Relaxed structures: Nb3Al8

Films of Nb3Al8 with (100) faces were cut to different thicknesses. Each has the bulk's composition, and bare surfaces. Indices refer to the conventional cell of the ordered crystal (C2/m). On the cubic axes of the simpler crystal in which Al and Nb aren't told apart, (100) is of the type {510}. The in-plane lattice was held at the bulk's, and all atoms relaxed.

Nb3Al8 (C2/m), relaxed in r2SCAN (VASP):
{"group": "C2/m", "cell": {"a": 9.456, "b": 3.814, "c": 9.968, "beta": 102.98}, "sites": [["Al", "4i", 0.038, 0.5, 0.8186], ["Al", "4i", 0.1404, 0.5, 0.453], ["Al", "4i", 0.19, 0, 0.2726], ["Al", "4i", 0.2306, 0.5, 0.0899], ["Nb", "2a", 0, 0, 0], ["Nb", "4i", 0.0835, 0, 0.6418]]}

Nb3Al8 (C2/m), relaxed in PBEsol (VASP):
{"group": "C2/m", "cell": {"a": 9.445, "b": 3.8, "c": 9.966, "beta": 102.87}, "sites": [["Al", "4i", 0.0382, 0.5, 0.8187], ["Al", "4i", 0.139, 0.5, 0.4533], ["Al", "4i", 0.1903, 0, 0.2727], ["Al", "4i", 0.2306, 0.5, 0.09], ["Nb", "2a", 0, 0, 0], ["Nb", "4i", 0.0834, 0, 0.6421]]}

The (100) surface of Nb3Al8 (C2/m), 4.6 Å film, relaxed in r2SCAN (VASP):
11
Lattice="3.8138 0 0 0 9.9698 0 0 0 17.247" pbc="T T F"
Al 0 8.26 6.814
Al 1.907 6.503 7.279
Al 0 4.759 7.374
Nb 1.907 2.884 7.724
Al 0 0.863 7.845
Nb 1.907 8.917 8.624
Al 0 7.001 9.403
Nb 1.907 4.981 9.523
Al 0 3.105 9.873
Al 1.907 1.361 9.968
Al 0 9.574 10.433

The (100) surface of Nb3Al8 (C2/m), 4.6 Å film, relaxed in PBEsol (VASP):
11
Lattice="3.7998 0 0 0 9.9658 0 0 0 17.247" pbc="T T F"
Al 0 8.313 6.796
Al 1.9 6.525 7.232
Al 0 4.74 7.331
Nb 1.9 2.879 7.777
Al 0 0.869 7.875
Nb 1.9 8.913 8.624
Al 0 6.992 9.372
Nb 1.9 4.982 9.47
Al 0 3.121 9.916
Al 1.9 1.336 10.015
Al 0 9.513 10.451

The (100) surface of Nb3Al8 (C2/m), 9.2 Å film, relaxed in r2SCAN (VASP):
22
Lattice="3.8138 0 0 0 9.9698 0 0 0 21.8512" pbc="T T F"
Al 0 8.283 6.712
Al 1.907 6.491 7.036
Al 0 4.589 7.489
Nb 1.907 2.665 7.804
Al 0 0.786 8.109
Nb 1.907 8.826 8.594
Al 0 6.994 9.144
Nb 1.907 5.154 9.462
Al 0 3.142 9.89
Al 1.907 1.302 10.241
Al 0 9.343 10.683
Al 1.907 7.439 11.168
Al 0 5.51 11.61
Al 1.907 3.669 11.961
Nb 0 1.657 12.389
Al 1.907 9.787 12.707
Nb 0 7.955 13.258
Al 1.907 6.025 13.742
Nb 0 4.146 14.047
Al 1.907 2.222 14.363
Al 0 0.321 14.815
Al 1.907 8.498 15.139

The (100) surface of Nb3Al8 (C2/m), 9.2 Å film, relaxed in PBEsol (VASP):
22
Lattice="3.7998 0 0 0 9.9658 0 0 0 21.8512" pbc="T T F"
Al 0 8.385 6.699
Al 1.9 6.556 7.02
Al 0 4.641 7.362
Nb 1.9 2.749 7.879
Al 0 0.832 8.128
Nb 1.9 8.858 8.608
Al 0 7.009 9.096
Nb 1.9 5.135 9.417
Al 0 3.146 9.921
Al 1.9 1.291 10.272
Al 0 9.337 10.7
Al 1.9 7.438 11.151
Al 0 5.518 11.579
Al 1.9 3.663 11.93
Nb 0 1.674 12.435
Al 1.9 9.766 12.755
Nb 0 7.916 13.244
Al 1.9 5.976 13.724
Nb 0 4.06 13.973
Al 1.9 2.168 14.49
Al 0 0.252 14.831
Al 1.9 8.389 15.152

The (100) surface of Nb3Al8 (C2/m), 13.8 Å film, relaxed in r2SCAN (VASP):
33
Lattice="3.8138 0 0 0 9.9698 0 0 0 26.4553" pbc="T T F"
Al 0 8.378 6.711
Al 1.907 6.562 7.018
Al 0 4.664 7.306
Nb 1.907 2.767 7.902
Al 0 0.825 8.194
Nb 1.907 8.84 8.589
Al 0 7.002 9.096
Nb 1.907 5.103 9.39
Al 0 3.116 9.981
Al 1.907 1.255 10.314
Al 0 9.313 10.719
Al 1.907 7.428 11.126
Al 0 5.501 11.529
Al 1.907 3.602 12.016
Nb 0 1.582 12.406
Al 1.907 9.75 12.837
Nb 0 7.864 13.228
Al 1.907 5.979 13.619
Nb 0 4.177 14.049
Al 1.907 2.156 14.439
Al 0 0.258 14.926
Al 1.907 8.301 15.33
Al 0 6.415 15.736
Al 1.907 4.504 16.141
Al 0 2.642 16.474
Nb 1.907 0.656 17.066
Al 0 8.726 17.359
Nb 1.907 6.888 17.866
Al 0 4.934 18.261
Nb 1.907 2.992 18.553
Al 0 1.094 19.149
Al 1.907 9.166 19.438
Al 0 7.35 19.744

The (100) surface of Nb3Al8 (C2/m), 13.8 Å film, relaxed in PBEsol (VASP):
33
Lattice="3.7998 0 0 0 9.9658 0 0 0 26.4553" pbc="T T F"
Al 0 8.409 6.703
Al 1.9 6.567 7.008
Al 0 4.647 7.302
Nb 1.9 2.769 7.933
Al 0 0.829 8.17
Nb 1.9 8.842 8.594
Al 0 7.001 9.08
Nb 1.9 5.101 9.385
Al 0 3.115 9.983
Al 1.9 1.247 10.32
Al 0 9.31 10.718
Al 1.9 7.427 11.122
Al 0 5.502 11.522
Al 1.9 3.597 12.022
Nb 0 1.58 12.413
Al 1.9 9.742 12.839
Nb 0 7.861 13.228
Al 1.9 5.98 13.617
Nb 0 4.176 14.042
Al 1.9 2.159 14.434
Al 0 0.254 14.933
Al 1.9 8.295 15.333
Al 0 6.412 15.737
Al 1.9 4.509 16.135
Al 0 2.641 16.472
Nb 1.9 0.655 17.07
Al 0 8.722 17.375
Nb 1.9 6.88 17.861
Al 0 4.928 18.286
Nb 1.9 2.987 18.522
Al 0 1.109 19.153
Al 1.9 9.155 19.447
Al 0 7.313 19.752
